Relaxed structures: AlGaN2

One point defect at a time was put into AlGaN2: Ga vacancy (site 1 of 2); Al-on-Ga antisite (site 2 of 2). The perfect cell has 32 atoms. Its lattice was held, and the atoms relaxed.

A neutral Al-on-Ga antisite (site 2 of 2) in AlGaN2 (P3m1), 32-atom cell, relaxed in PBEsol (VASP):
{"group": "P3m1", "cell": {"a": 6.293, "c": 10.182}, "sites": [["Al", "1a", 0, 0, 0.5043], ["Al", "1a", 0, 0, 0.998], ["Al", "1b", "1/3", "2/3", 0.7481], ["Al", "3d", 0.3323, 0.1662, 0.7492], ["Al", "3d", 0.5002, 0.0003, 0.5045], ["Ga", "1b", "1/3", "2/3", 0.2537], ["Ga", "3d", 0.3329, 0.1665, 0.2524], ["Ga", "3d", 0.5001, 0.0002, 0.9978], ["N", "1a", 0, 0, 0.3178], ["N", "1a", 0, 0, 0.8101], ["N", "1b", "1/3", "2/3", 0.0617], ["N", "1b", "1/3", "2/3", 0.5615], ["N", "3d", 0.0001, 0.5001, 0.8049], ["N", "3d", 0.327, 0.1635, 0.0595], ["N", "3d", 0.3328, 0.1664, 0.5624], ["N", "3d", 0.5003, 0.0006, 0.3175]]}
